Relaxed structures from a DFT study of interstitial As in BN (P63/mmc)

They can include metastable forms and reference structures, such as a clean host or a free molecule. Learned potentials proposed many of the starting structures, and made any amorphous part.

A periodic cell (AsB100N100, charge +2, net moment 1 μB), relaxed in r2SCAN+rVV10:
201
Lattice="12.5026 0 0 6.2513 10.8276 0 0 0 13.0573" pbc="T T T"
N 11.245 0.724 1.54
B 9.993 1.443 1.531
B 12.497 1.443 1.534
N 9.994 2.891 1.532
N 12.496 2.89 1.534
B 11.245 3.615 1.524
N 1.243 0.724 1.573
N 3.743 0.726 1.62
N 6.244 0.726 1.61
N 8.744 0.725 1.562
B 2.495 1.446 1.59
B 4.994 1.447 1.615
B 7.492 1.447 1.579
N 2.494 2.891 1.585
N 4.994 2.891 1.619
N 7.493 2.891 1.579
B 3.745 3.613 1.606
B 6.242 3.614 1.604
B 8.739 3.615 1.551
B 13.75 3.614 1.553
N 3.743 5.056 1.617
N 6.244 5.056 1.619
N 8.743 5.057 1.58
N 11.245 5.057 1.552
N 13.746 5.056 1.575
B 4.993 5.778 1.621
B 7.491 5.779 1.607
B 9.992 5.781 1.573
B 12.497 5.781 1.569
B 14.998 5.779 1.6
N 4.993 7.221 1.622
N 7.494 7.221 1.625
N 9.994 7.222 1.609
N 12.496 7.222 1.601
N 14.996 7.221 1.611
B 6.243 7.941 1.615
B 8.743 7.944 1.619
B 11.245 7.945 1.61
B 13.747 7.944 1.605
B 16.246 7.942 1.608
N 6.243 9.386 1.598
N 8.744 9.387 1.625
N 11.245 9.388 1.628
N 13.746 9.387 1.607
N 16.246 9.386 1.591
B 7.494 10.106 1.596
B 9.995 10.109 1.624
B 12.495 10.109 1.614
B 14.995 10.107 1.582
B 17.496 10.104 1.57
B 9.971 2.881 4.422
B 12.544 2.88 4.437
N 11.258 3.608 4.399
N 10.002 1.439 4.547
B 11.258 0.699 4.582
N 12.512 1.439 4.564
B 11.257 5.083 4.582
B 1.269 0.711 4.747
B 8.743 0.711 4.721
N 8.756 3.607 4.652
N 13.758 3.607 4.661
B 8.753 5.061 4.734
B 13.762 5.06 4.729
N 10.009 5.773 4.724
N 12.505 5.773 4.718
N 2.504 1.443 4.824
N 7.508 1.442 4.802
B 2.514 2.883 4.787
B 7.497 2.883 4.775
B 10.008 7.223 4.839
B 12.507 7.223 4.827
B 6.258 9.38 4.837
B 16.256 9.38 4.817
N 15.008 10.106 4.819
N 17.508 10.107 4.761
B 3.759 0.718 4.892
B 6.253 0.718 4.877
N 5.006 1.442 4.908
B 5.006 2.884 4.892
N 3.753 3.607 4.882
N 6.259 3.606 4.879
B 3.756 5.052 4.878
B 6.256 5.051 4.881
N 5.006 5.772 4.911
N 7.511 5.771 4.864
N 15.004 5.771 4.852
B 5.006 7.217 4.895
B 7.508 7.218 4.89
B 15.007 7.219 4.871
N 6.257 7.941 4.902
N 8.758 7.938 4.904
N 11.257 7.938 4.873
N 13.756 7.938 4.877
N 16.257 7.941 4.884
B 8.759 9.382 4.899
B 11.257 9.383 4.902
B 13.755 9.382 4.869
N 7.506 10.107 4.851
N 10.007 10.105 4.916
N 12.508 10.105 4.898
As 11.223 2.912 6.619
N 3.738 0.729 8.148
N 4.993 2.892 8.142
N 6.247 5.054 8.15
B 4.993 5.776 8.141
N 4.993 7.217 8.146
N 6.248 0.728 8.168
B 2.495 1.445 8.228
B 4.993 1.448 8.151
N 2.484 2.893 8.229
N 7.502 2.892 8.248
B 3.746 3.616 8.167
B 6.24 3.615 8.173
N 3.74 5.055 8.153
B 7.49 5.78 8.198
B 14.999 5.781 8.211
N 7.496 7.218 8.156
N 14.995 7.218 8.188
B 6.243 7.935 8.159
B 8.742 7.943 8.181
B 13.748 7.944 8.214
B 16.246 7.935 8.183
B 11.245 7.95 8.24
N 6.244 9.38 8.215
N 8.742 9.387 8.154
N 11.244 9.389 8.166
N 13.747 9.387 8.192
N 16.246 9.38 8.241
B 7.494 10.096 8.222
B 9.993 10.109 8.158
B 12.495 10.109 8.176
N 1.238 0.722 8.3
N 8.747 0.721 8.334
B 7.491 1.444 8.254
N 8.75 5.057 8.319
N 13.739 5.058 8.321
N 9.995 7.223 8.257
N 12.495 7.225 8.275
B 14.995 10.095 8.257
B 17.496 10.078 8.32
B 8.715 3.632 8.373
B 13.773 3.632 8.356
B 9.987 5.8 8.414
B 12.502 5.801 8.422
N 11.246 0.698 8.501
B 9.985 1.396 8.51
B 12.504 1.397 8.489
N 10.01 2.891 8.512
N 12.477 2.892 8.489
N 11.245 5.089 8.622
B 11.245 3.672 8.765
B 3.758 0.72 11.428
B 6.254 0.719 11.438
N 2.507 1.442 11.437
N 5.006 1.442 11.421
N 7.506 1.442 11.45
B 5.006 2.885 11.431
N 3.756 3.608 11.433
N 6.256 3.608 11.431
B 3.757 5.052 11.442
B 6.256 5.052 11.436
N 5.006 5.773 11.427
N 7.507 5.774 11.445
B 5.006 7.217 11.437
B 7.507 7.218 11.442
N 6.257 7.939 11.429
N 8.757 7.94 11.441
N 16.258 7.939 11.444
B 6.258 9.381 11.447
B 8.759 9.383 11.436
B 11.257 9.384 11.442
N 7.508 10.104 11.435
N 10.007 10.105 11.422
N 12.507 10.105 11.436
B 1.261 0.717 11.458
B 8.752 0.717 11.472
B 11.258 0.716 11.481
N 10.006 1.442 11.473
N 12.509 1.442 11.464
B 2.51 2.885 11.453
B 7.502 2.885 11.455
B 10.002 2.885 11.496
B 12.514 2.885 11.492
N 8.757 3.608 11.469
N 11.258 3.609 11.466
N 13.759 3.608 11.469
B 8.755 5.056 11.481
B 11.258 5.061 11.509
B 13.76 5.055 11.487
N 10.007 5.775 11.5
N 12.508 5.775 11.502
N 15.008 5.774 11.457
B 10.007 7.222 11.474
B 12.508 7.222 11.485
B 15.008 7.218 11.459
N 11.257 7.94 11.464
N 13.758 7.94 11.461
B 13.756 9.383 11.455
B 16.257 9.381 11.462
N 15.008 10.104 11.457
N 17.508 10.104 11.463

A periodic cell (AsB48N48, charge +2, net moment 1 μB), relaxed in r2SCAN+rVV10 with forces of up to 0.14 eV/Å left:
97
Lattice="3.7508 -6.4965 6.5286 -7.5016 0 6.5286 -5.001 -8.662 0" pbc="T T T"
B -2.485 -2.885 1.205
B -3.767 -5.067 1.357
N -1.265 -3.601 1.432
N -5.017 -5.763 1.474
N -2.521 -5.761 1.517
B -1.264 -5.05 1.536
B -1.255 -0.706 1.521
N -6.271 -7.933 1.576
B -5.018 -7.208 1.586
B -0.014 -2.876 1.59
N -0.022 -1.435 1.616
B -3.772 -9.368 1.697
N -3.772 -7.926 1.665
B -2.521 -7.206 1.655
As -3.791 -2.665 3.401
N -2.532 -11.553 4.83
B -2.533 -10.111 4.831
N -1.279 -9.389 4.802
B -1.277 -7.947 4.835
N -0.028 -7.219 4.833
B -3.777 -12.277 4.882
N -3.786 -9.39 4.898
N -2.529 -7.227 4.936
B -0.025 -5.779 4.886
N 1.22 -5.055 4.864
N -5.038 -11.552 4.966
B -5.03 -10.106 4.995
B -3.782 -7.949 4.953
N -5.03 -7.223 5.028
B -7.529 -5.775 4.977
N -1.285 -5.057 5.001
N -6.271 -5.049 5.047
N -6.283 -9.384 5.128
B -8.782 -7.912 5.147
B -6.28 -7.934 5.07
N -7.528 -7.215 5.059
B -5.035 -5.793 5.127
B -2.522 -5.801 5.077
B -6.305 -3.623 5.079
B -1.252 -3.63 5.067
N -5.012 -2.881 5.248
N -2.545 -2.886 5.244
B -7.518 -10.058 5.326
N -3.775 -5.09 5.291
B -5.046 -1.389 5.311
N -8.782 -9.353 5.376
B -3.776 -3.681 5.441
N -0.013 -10.103 7.659
B -1.298 -9.389 7.716
N -2.523 -10.101 7.92
N -1.269 -7.941 7.887
N 1.234 -7.932 7.869
B -0.017 -7.186 7.886
B -2.523 -11.549 8.007
B -3.765 -13.703 8.096
N -3.769 -12.262 8.117
B -3.774 -9.376 8.085
N -3.766 -7.934 8.138
B -2.53 -7.208 8.084
N -0.018 -5.768 8.059
N -6.266 -12.267 8.22
B -5.017 -11.537 8.181
N -5.017 -10.094 8.192
B -7.52 -7.208 8.248
B -5.02 -7.209 8.228
N -7.523 -5.763 8.2
N -2.515 -5.776 8.196
B -6.272 -5.044 8.235
B -1.269 -5.046 8.166
N -6.273 -3.598 8.221
B -7.515 -11.542 8.281
N -10.024 -10.094 8.271
N -7.521 -10.098 8.276
B -8.771 -9.368 8.287
B -6.269 -9.372 8.253
N -8.774 -7.924 8.264
N -6.268 -7.93 8.256
N -5.02 -5.766 8.261
B -3.769 -5.051 8.259
N -3.77 -3.602 8.258
B -5.023 -2.875 8.278
N -7.528 -11.55 11.335
B -7.523 -10.108 11.313
N -6.268 -9.383 11.331
B -6.276 -7.94 11.343
N -8.778 -13.716 11.411
B -8.78 -12.273 11.361
B -6.279 -12.268 11.405
N -5.021 -11.553 11.408
B -5.024 -10.112 11.383
N -5.022 -7.22 11.396
B -5.027 -5.775 11.395
B -7.531 -14.422 11.52
N -6.277 -13.709 11.528
N -3.768 -9.382 11.475
B -3.779 -7.935 11.493
N -2.528 -7.21 11.626

A periodic cell (AsB100N100, charge +2, net moment 1 μB), relaxed in r2SCAN+rVV10:
201
Lattice="12.5026 0 0 6.2513 10.8276 0 0 0 13.0573" pbc="T T T"
N 15.007 7.223 1.123
B 13.722 7.947 1.152
B 16.291 7.947 1.156
B 15.007 5.751 1.308
N 13.752 9.391 1.286
N 16.261 9.391 1.288
B 15.006 10.132 1.312
N 3.752 5.059 1.445
N 13.758 5.059 1.442
B 12.501 5.771 1.449
N 5.007 7.222 1.37
N 12.504 7.223 1.366
N 8.755 0.724 1.49
B 5.009 5.771 1.452
B 6.264 7.947 1.495
B 11.246 7.947 1.494
N 6.254 9.388 1.534
N 11.258 9.389 1.535
B 12.492 10.12 1.462
B 17.522 10.119 1.463
N 1.254 0.726 1.636
N 3.755 0.726 1.636
N 6.255 0.724 1.566
N 11.255 0.724 1.567
B 2.504 1.448 1.633
B 5.001 1.45 1.613
B 12.509 1.449 1.614
B 7.502 1.451 1.556
B 10.008 1.451 1.557
N 2.504 2.894 1.6
N 5.003 2.893 1.615
N 7.505 2.89 1.62
N 10.006 2.89 1.622
N 12.508 2.893 1.617
B 3.753 3.609 1.56
B 6.254 3.612 1.607
B 8.755 3.614 1.621
B 11.257 3.612 1.605
B 13.757 3.609 1.558
N 6.252 5.059 1.577
N 8.755 5.058 1.628
N 11.259 5.059 1.575
B 7.505 5.779 1.595
B 10.005 5.779 1.593
N 7.504 7.224 1.588
N 10.007 7.224 1.587
B 8.755 7.947 1.604
N 8.755 9.389 1.624
B 7.508 10.113 1.604
B 10.002 10.113 1.605
As 14.996 7.984 3.362
B 1.243 0.715 4.914
B 3.746 0.716 4.916
N 2.494 1.435 4.906
N 4.996 1.438 4.927
N 12.495 1.438 4.92
B 4.998 2.881 4.935
B 7.496 2.891 4.926
B 9.996 2.891 4.923
B 12.494 2.881 4.926
N 6.244 3.607 4.912
N 8.746 3.608 4.894
N 11.248 3.607 4.908
B 6.25 5.044 4.932
B 8.746 5.049 4.875
B 11.242 5.044 4.933
N 7.492 5.771 4.883
N 9.999 5.771 4.886
B 7.499 7.21 4.908
B 9.992 7.21 4.912
N 8.746 7.933 4.888
B 8.746 9.376 4.9
N 7.492 10.097 4.913
N 10 10.096 4.915
B 6.244 0.73 5.006
B 11.248 0.731 5.003
N 7.495 1.446 5
N 9.996 1.446 4.998
B 2.494 2.874 4.963
N 3.744 3.6 4.983
N 13.747 3.6 4.98
N 4.989 5.768 5.033
N 12.502 5.769 5.037
N 6.237 7.933 4.974
N 11.254 7.933 4.978
B 6.249 9.381 4.992
B 11.243 9.381 4.994
B 8.746 0.75 5.098
B 3.752 5.024 5.126
B 13.739 5.024 5.127
B 5.024 7.193 5.085
B 12.467 7.194 5.089
N 12.499 10.105 5.084
N 17.495 10.105 5.083
N 13.764 7.935 5.229
N 16.23 7.935 5.225
N 14.997 5.735 5.325
B 13.736 9.43 5.264
B 16.258 9.431 5.262
N 14.997 10.13 5.284
B 14.997 7.148 5.478
N 1.252 0.728 8.172
N 3.753 0.728 8.176
N 6.253 0.728 8.206
N 8.754 0.729 8.223
N 11.255 0.728 8.2
B 2.502 1.449 8.181
B 5.002 1.451 8.196
B 7.502 1.452 8.215
B 10.005 1.452 8.211
B 12.506 1.451 8.19
N 2.503 2.893 8.194
N 5.003 2.894 8.195
N 7.504 2.894 8.19
N 10.004 2.894 8.187
N 12.505 2.893 8.188
B 3.753 3.611 8.213
B 6.254 3.614 8.193
B 8.754 3.616 8.183
B 11.254 3.614 8.188
B 13.755 3.611 8.206
N 3.754 5.058 8.222
N 6.253 5.059 8.181
N 8.754 5.059 8.16
N 11.254 5.059 8.179
N 13.755 5.058 8.218
B 5.005 5.777 8.209
B 7.505 5.78 8.171
B 10.003 5.78 8.171
B 12.502 5.777 8.206
B 15.006 5.771 8.225
N 5.004 7.225 8.193
N 7.504 7.225 8.163
N 10.005 7.225 8.166
N 12.504 7.224 8.194
N 15.005 7.224 8.183
B 6.258 7.948 8.189
B 8.754 7.947 8.167
B 11.25 7.947 8.193
B 13.749 7.947 8.222
B 16.261 7.947 8.221
N 6.254 9.391 8.187
N 8.754 9.39 8.163
N 11.254 9.39 8.192
N 13.754 9.39 8.212
N 16.256 9.39 8.209
B 7.506 10.113 8.176
B 10.002 10.113 8.179
B 12.499 10.115 8.214
B 15.005 10.117 8.23
B 17.511 10.115 8.21
B 3.748 5.043 11.347
B 13.746 5.042 11.347
N 14.998 5.767 11.326
B 5.001 7.209 11.331
B 12.493 7.21 11.333
B 14.999 7.209 11.304
N 13.747 7.934 11.316
N 16.25 7.934 11.314
B 13.746 9.381 11.322
B 16.251 9.381 11.322
N 14.998 10.1 11.334
B 1.246 0.715 11.407
B 3.746 0.716 11.405
B 6.246 0.717 11.377
B 8.746 0.72 11.368
B 11.249 0.717 11.384
N 2.496 1.436 11.416
N 4.997 1.436 11.403
N 7.496 1.437 11.388
N 9.998 1.436 11.394
N 12.498 1.437 11.407
B 2.497 2.879 11.392
B 4.996 2.88 11.397
B 7.497 2.882 11.406
B 9.997 2.881 11.407
B 12.498 2.88 11.398
N 3.746 3.603 11.381
N 6.246 3.601 11.405
N 8.747 3.603 11.418
N 11.248 3.602 11.404
N 13.749 3.602 11.384
B 6.249 5.044 11.386
B 8.747 5.046 11.409
B 11.246 5.045 11.384
N 4.997 5.767 11.353
N 7.497 5.768 11.401
N 9.997 5.768 11.398
N 12.498 5.768 11.354
B 7.498 7.211 11.383
B 9.995 7.21 11.384
N 6.247 7.933 11.355
N 8.747 7.934 11.396
N 11.246 7.934 11.36
B 6.249 9.378 11.364
B 8.747 9.377 11.397
B 11.245 9.378 11.366
N 7.497 10.099 11.399
N 9.997 10.1 11.4
N 12.497 10.099 11.354
N 17.499 10.099 11.357

A periodic cell (AsB48N48, charge +3), relaxed in HSE06:
97
Lattice="3.7508 -6.4965 6.5286 -7.5016 0 6.5286 -5.001 -8.662 0" pbc="T T T"
B -1.239 -5.058 1.678
N -1.258 -3.621 1.68
B -2.5 -2.905 1.738
B -0.003 -2.918 1.673
N -2.502 -5.783 1.805
N -3.758 -3.627 1.781
N -2.503 -1.454 1.782
N -0.009 -1.462 1.804
B -3.751 -9.447 1.862
B -2.464 -7.21 1.864
B -3.718 -5.038 1.891
B -1.262 -0.783 1.898
N -6.221 -7.929 2.025
N -3.799 -7.932 2.002
N -5.012 -5.829 2.013
B -5.003 -7.225 2.802
N -4.991 -7.219 4.388
B -3.741 -12.273 4.797
N -2.485 -11.556 4.779
B -6.286 -7.966 4.777
B -3.696 -7.967 4.77
B -4.992 -5.722 4.77
N 1.264 -5.054 4.764
N -4.988 -11.55 4.891
B -7.503 -10.11 4.943
B -4.99 -10.117 4.88
B -2.476 -10.114 4.863
N -8.746 -9.382 4.915
N -6.241 -9.381 4.88
N -3.738 -9.385 4.85
N -1.238 -9.387 4.896
B -8.756 -7.947 4.87
B -1.228 -7.947 4.908
N -7.493 -7.22 4.85
N -2.493 -7.221 4.864
N 0.011 -7.219 4.893
B -7.503 -5.769 4.864
B -2.482 -5.77 4.892
B 0.011 -5.778 4.861
N -6.241 -5.051 4.851
N -3.744 -5.053 4.872
N -1.24 -5.054 4.912
B -6.246 -3.593 4.906
B -3.744 -3.596 4.943
B -1.241 -3.609 4.927
N -4.994 -2.882 4.927
B -4.997 -1.439 4.885
N -2.491 -2.886 4.959
As -1.272 -13.727 7.144
N -5.01 -5.788 8.026
B -3.759 -5.064 8.047
N -6.263 -12.28 8.133
B -7.517 -11.557 8.099
N -7.519 -10.112 8.124
N -5.015 -10.114 8.145
B -6.267 -9.389 8.117
N -3.757 -7.954 8.082
N -6.264 -7.948 8.084
B -7.504 -7.225 8.143
B -5.009 -7.23 8.067
B -2.508 -7.229 8.106
N -7.511 -5.786 8.122
N -2.504 -5.787 8.065
B -6.256 -5.067 8.076
B -1.266 -5.059 8.143
N -6.261 -3.622 8.115
N -3.763 -3.618 8.064
B -5.01 -2.907 8.123
B -5.032 -11.547 8.197
N -10.018 -10.113 8.23
B -8.757 -9.396 8.199
B -3.77 -9.39 8.165
N -1.252 -7.955 8.183
N -8.77 -7.946 8.24
N -3.769 -12.278 8.339
N -2.509 -10.122 8.273
B -1.258 -9.39 8.26
B -0.012 -7.232 8.254
N -0.002 -5.783 8.261
B -3.807 -13.705 8.415
B -2.553 -11.528 8.415
N -8.742 -13.715 10.989
B -7.49 -14.44 11.146
B -8.739 -12.267 11.144
B -4.999 -5.779 11.13
N -6.249 -13.717 11.311
B -6.241 -12.271 11.329
N -7.494 -11.555 11.306
B -3.745 -7.941 11.326
N -4.991 -7.212 11.291
N -2.495 -7.211 11.309
N -4.993 -11.551 11.41
B -7.487 -10.107 11.395
B -4.993 -10.102 11.42
N -6.241 -9.384 11.429
N -3.743 -9.379 11.419
B -6.242 -7.942 11.387

A periodic cell (AsB48N48, charge +2, net moment 1 μB), relaxed in HSE06:
97
Lattice="3.7508 -6.4965 6.5286 -7.5016 0 6.5286 -5.001 -8.662 0" pbc="T T T"
B -1.249 -5.067 1.686
N -1.257 -3.622 1.68
B -2.499 -2.905 1.726
B -0.002 -2.905 1.681
N -2.503 -5.793 1.833
N -3.756 -3.633 1.761
N -2.497 -1.453 1.764
N 0 -1.456 1.832
B -3.738 -9.407 1.906
B -2.488 -7.242 1.912
B -3.722 -5.056 1.885
B -1.248 -0.77 1.891
N -6.231 -7.932 2.046
N -5.014 -5.821 2.033
N -3.722 -7.973 2.183
B -4.951 -7.259 2.698
N -4.991 -7.22 4.411
B -3.74 -12.273 4.733
N -2.484 -11.552 4.706
N 1.262 -5.057 4.68
B -2.479 -10.111 4.836
B -6.269 -7.96 4.775
B -3.702 -7.963 4.757
B 0.012 -5.78 4.819
B -4.989 -5.741 4.773
N -4.984 -11.553 4.867
B -7.496 -10.11 4.939
B -4.985 -10.116 4.875
N -8.741 -9.385 4.912
N -6.236 -9.381 4.883
N -3.736 -9.387 4.869
N -1.236 -9.389 4.882
B -8.749 -7.948 4.874
B -1.23 -7.947 4.906
N -7.487 -7.221 4.861
N -2.489 -7.222 4.891
N 0.015 -7.221 4.873
B -7.497 -5.772 4.878
B -2.481 -5.775 4.897
N -6.237 -5.055 4.866
N -3.742 -5.057 4.881
N -1.236 -5.056 4.898
B -6.24 -3.599 4.913
B -3.739 -3.603 4.943
B -1.237 -3.612 4.911
N -4.989 -2.886 4.926
B -4.991 -1.443 4.881
N -2.486 -2.889 4.955
As -1.635 -13.521 6.969
N -5.009 -5.789 8.024
B -3.757 -5.064 8.042
B -7.514 -11.558 8.098
N -7.51 -10.116 8.116
B -6.263 -9.391 8.117
N -3.755 -7.956 8.089
N -6.262 -7.95 8.075
B -7.511 -7.229 8.13
B -5.009 -7.231 8.064
B -2.505 -7.231 8.105
N -7.511 -5.786 8.12
N -2.502 -5.788 8.067
B -6.259 -5.065 8.072
N -6.261 -3.62 8.111
N -3.761 -3.619 8.054
B -5.011 -2.897 8.11
N -6.261 -12.281 8.161
N -10.011 -10.114 8.213
N -5.012 -10.116 8.176
B -8.757 -9.397 8.185
B -3.767 -9.392 8.185
N -8.762 -7.953 8.227
N -1.25 -7.957 8.173
B -0.004 -7.235 8.249
B -1.262 -5.06 8.164
B -5.03 -11.549 8.267
N -2.508 -10.121 8.297
B -1.253 -9.396 8.253
N -0.003 -5.786 8.286
B -3.806 -13.711 8.493
N -3.78 -12.271 8.475
B -2.547 -11.528 8.494
N -8.735 -13.719 10.984
B -8.734 -12.264 11.105
B -4.997 -5.785 11.086
B -7.481 -14.445 11.171
N -6.241 -13.719 11.31
B -6.238 -12.276 11.336
N -7.491 -11.555 11.288
B -3.736 -7.942 11.321
N -4.987 -7.215 11.266
N -2.487 -7.218 11.296
N -4.991 -11.552 11.427
B -7.486 -10.107 11.379
B -4.989 -10.105 11.426
N -6.238 -9.385 11.418
N -3.739 -9.381 11.423
B -6.239 -7.943 11.367

A periodic cell (AsB48N48, charge +1, net moment 2 μB), relaxed in HSE06:
97
Lattice="3.7508 -6.4965 6.5286 -7.5016 0 6.5286 -5.001 -8.662 0" pbc="T T T"
B -5.044 -7.201 1.077
N -3.76 -7.942 1.171
B -1.266 -0.734 1.347
N -2.504 -5.777 1.392
B -3.754 -5.046 1.367
N -0.008 -1.451 1.376
B -1.253 -5.056 1.543
N -3.754 -3.619 1.544
B -2.503 -2.893 1.547
B -0.006 -2.895 1.529
N -2.504 -1.448 1.523
N -1.255 -3.615 1.555
As -4.394 -7.569 3.282
N 1.237 -5.025 4.847
B -3.76 -12.245 4.919
N -2.511 -11.517 4.907
N -8.752 -9.36 4.918
B -8.757 -7.919 4.916
B -0.008 -5.752 4.946
B -6.253 -3.585 4.941
N -5.002 -2.867 4.934
B -5.003 -1.422 4.868
N -5.008 -11.522 5.014
B -7.51 -10.086 5.02
N -1.257 -9.358 5.032
N -7.503 -7.198 5.045
N -0.007 -7.196 4.96
B -7.507 -5.751 4.994
N -1.258 -5.031 5.032
B -3.756 -3.584 5.029
B -1.259 -3.586 5.01
N -2.507 -2.864 5.004
B -2.499 -10.09 5.098
B -1.243 -7.918 5.126
N -6.253 -5.031 5.06
B -5.009 -10.095 5.193
N -6.259 -9.364 5.172
B -6.282 -7.929 5.232
B -5.008 -5.724 5.239
B -2.495 -5.746 5.208
N -3.753 -5.028 5.182
N -3.748 -9.382 5.343
N -5.002 -7.199 5.389
N -2.484 -7.193 5.357
B -3.717 -7.941 5.477
N -2.527 -14.444 7.724
N -1.263 -12.256 7.742
B -11.256 -9.416 7.85
B -9.983 -7.212 7.861
B -3.768 -13.719 7.957
B -2.511 -11.548 7.986
N -10.011 -10.109 8.03
N -8.761 -7.944 8.049
N -3.754 -12.279 8.052
B -8.757 -9.39 8.097
B -0.003 -7.224 8.137
N -0.003 -5.779 8.123
B -5.009 -2.895 8.147
N -6.255 -12.278 8.225
B -7.508 -11.556 8.232
B -5.005 -11.558 8.193
N -7.513 -10.11 8.215
N -2.501 -10.12 8.178
B -1.252 -9.393 8.167
N -1.248 -7.95 8.237
B -7.508 -7.222 8.176
N -7.512 -5.78 8.173
B -6.26 -5.057 8.22
B -1.254 -5.059 8.22
N -6.261 -3.612 8.154
N -3.76 -3.611 8.232
N -5.005 -10.116 8.263
B -6.259 -9.393 8.26
B -3.752 -9.397 8.263
N -6.262 -7.947 8.267
N -3.755 -7.95 8.3
B -5.009 -7.224 8.304
B -2.499 -7.226 8.284
N -5.01 -5.779 8.281
N -2.505 -5.781 8.283
B -3.756 -5.056 8.277
B -7.504 -14.414 11.312
N -8.758 -13.688 11.316
B -3.756 -7.92 11.339
N -5.007 -7.194 11.331
N -2.503 -7.197 11.335
B -5.013 -5.749 11.329
N -6.252 -13.69 11.35
B -8.761 -12.241 11.352
B -6.254 -12.244 11.357
N -7.508 -11.523 11.352
N -4.999 -11.527 11.403
B -7.508 -10.08 11.421
B -5.006 -10.081 11.384
N -6.258 -9.36 11.389
N -3.752 -9.365 11.384
B -6.258 -7.916 11.394

A periodic cell (AsB48N48, net moment 1 μB), relaxed in HSE06:
97
Lattice="3.7508 -6.4965 6.5286 -7.5016 0 6.5286 -5.001 -8.662 0" pbc="T T T"
B -4.985 -7.21 1.048
N -3.73 -7.947 1.157
N -2.497 -5.776 1.447
B -3.742 -5.049 1.367
N 0.008 -1.441 1.424
B -1.241 -0.721 1.355
N -3.741 -3.613 1.525
N -2.485 -1.439 1.511
B -1.248 -5.054 1.587
N -1.243 -3.608 1.584
B -2.49 -2.886 1.552
B 0.007 -2.883 1.571
As -5.085 -7.289 3.49
N -2.512 -11.553 4.849
N 1.245 -5.063 4.828
B -3.76 -12.281 4.881
N -1.26 -9.39 4.946
N -0.004 -7.226 4.918
B -0.005 -5.783 4.915
B -5.003 -1.458 4.912
N -5.006 -11.563 4.987
B -2.511 -10.115 4.981
N -8.76 -9.397 4.97
B -8.761 -7.947 4.989
B -1.248 -7.948 5.032
N -1.253 -5.066 5.013
B -6.258 -3.624 5.014
B -1.256 -3.622 5.01
N -5.007 -2.903 4.994
N -2.505 -2.905 5.043
B -7.508 -10.123 5.073
B -5.019 -10.128 5.133
B -6.267 -7.966 5.103
B -7.524 -5.789 5.097
B -3.753 -3.618 5.088
N -6.268 -9.43 5.213
N -3.755 -9.401 5.175
N -7.54 -7.222 5.16
N -2.481 -7.226 5.239
B -2.494 -5.78 5.178
N -6.264 -5.06 5.174
B -3.72 -7.96 5.316
B -4.996 -5.754 5.302
N -3.738 -5.05 5.251
N -5.003 -7.226 5.525
N -2.495 -14.435 7.682
N -1.242 -12.253 7.669
B -3.742 -13.714 7.904
B -2.487 -11.545 7.912
B -11.241 -9.385 7.902
B -9.993 -7.22 7.925
N -3.736 -12.272 7.984
B -4.986 -11.552 8.149
N -10.001 -10.1 8.096
N -2.486 -10.114 8.112
B -1.237 -9.385 8.123
N -8.755 -7.939 8.125
B 0.015 -7.217 8.108
N 0.019 -5.773 8.08
N -6.237 -12.272 8.201
B -7.492 -11.548 8.232
N -7.498 -10.105 8.233
N -4.988 -10.11 8.229
B -8.748 -9.382 8.152
B -3.736 -9.39 8.219
N -1.234 -7.942 8.194
B -7.501 -7.22 8.212
N -7.501 -5.775 8.212
B -6.249 -5.051 8.242
B -1.234 -5.053 8.188
N -6.247 -3.605 8.191
N -3.744 -3.606 8.246
B -4.996 -2.882 8.186
B -6.244 -9.386 8.25
N -6.249 -7.942 8.287
N -3.739 -7.945 8.281
B -4.996 -7.221 8.294
B -2.486 -7.22 8.251
N -4.995 -5.774 8.29
N -2.486 -5.775 8.259
B -3.741 -5.051 8.27
B -7.505 -14.449 11.331
N -8.758 -13.721 11.305
B -8.76 -12.274 11.327
N -7.509 -11.554 11.337
N -5.006 -7.232 11.332
B -5.007 -5.787 11.32
N -6.259 -13.724 11.381
B -6.259 -12.281 11.385
B -7.511 -10.112 11.39
B -5.007 -10.117 11.422
N -6.258 -9.393 11.386
N -3.755 -9.398 11.428
B -6.258 -7.951 11.38
B -3.753 -7.955 11.361
N -2.504 -7.232 11.352
N -5.011 -11.558 11.467
